Relaxed structures: Ni2TlSe2

In Ni2TlSe2, every Ni atom was replaced by Co or Cu. Each began in the structure of Ni2TlSe2, and the atoms and the lattice relaxed within its symmetry.

Ni2TlSe2 (I4/mmm), relaxed in PBEsol (VASP):
{"group": "I4/mmm", "cell": {"a": 3.81, "c": 13.144}, "sites": [["Ni", "4d", 0, 0.5, 0.25], ["Se", "4e", 0, 0, 0.3535], ["Tl", "2a", 0, 0, 0]]}

Cu2TlSe2 (I4/mmm), relaxed in PBEsol (VASP):
{"group": "I4/mmm", "cell": {"a": 3.782, "c": 14.127}, "sites": [["Cu", "4d", 0, 0.5, 0.25], ["Se", "4e", 0, 0, 0.359], ["Tl", "2a", 0, 0, 0]]}
